Trigonal MgLaAlPb2 from first principles

MgLaAlPb2 was derived from MgYAlGe2 (P3m1) by replacing Ge by Pb, then replacing Y by La.

Method
Structure relaxed by PBEsol in our DFT code. Relaxed separately: the hybrid HSE06 (our DFT code), the machine-learned potential PET-OMat-S and r2SCAN (VASP).

Computing times, on virtual CPUs of a shared AMD EPYC server
Method | k-points | One run
PBEsol (our DFT code) | 9×9×5 | 27 s on 1 CPU
r2SCAN (VASP) | 9×9×5 | not given
HISS (our DFT code) | 7×7×4 | 2.1 min on 8 CPUs
HSE06 (our DFT code) | 7×7×4 | 53 s on 8 CPUs
PET-OMat-S | n/a | under 1 s on 1 CPU
One run is the wall time to compute the 5-atom cell from scratch, at fixed geometry with those k-points, plus any analysis of its bands, orbitals and charges, which differs between methods.

HSE06 tends to make a metal's bands too wide and its moments too large, so a GGA is often nearer to measurement. The density of states is a broadened average over interpolated bands, and can be 20% or more from the value at the Fermi level itself.

Structure
data_MgLaAlPb2
_symmetry_space_group_name_H-M 'P3m1'
_symmetry_Int_Tables_number 156
_cell_length_a 4.697
_cell_length_b 4.697
_cell_length_c 7.469
_cell_angle_alpha 90
_cell_angle_beta 90
_cell_angle_gamma 120
loop_
_atom_site_label
_atom_site_fract_x
_atom_site_fract_y
_atom_site_fract_z
Mg1 0.3333 0.6667 0.3572
Al1 0.6667 0.3333 0.6221
Pb1 0.3333 0.6667 0.7553
Pb2 0.6667 0.3333 0.2397
La1 0 0 0.9964

Stability
At 0 K, PBEsol finds no imaginary vibration at the zone centre.

Properties
Formation energy (eV/atom): PBEsol gives −0.244, HSE06 gives −0.350, PET-OMat-S gives −0.219, r2SCAN gives −0.380
Volume per atom (Å³): PBEsol gives 28.54, HSE06 gives 29.12, PET-OMat-S gives 29.71, r2SCAN gives 29.17
Bulk modulus (GPa): PET-OMat-S gives 44
Density of states at E_F (states/eV per atom): PBEsol gives 0.19, HSE06 gives 0.13, r2SCAN gives 0.13
Shear modulus (GPa): PET-OMat-S gives 17
Debye temperature from elasticity (K): PET-OMat-S gives 172
Highest phonon at Γ (cm⁻¹): PBEsol gives 224, PET-OMat-S gives 209, r2SCAN gives 237

It has no band gap in PBEsol. It has none in HISS or HSE06 either.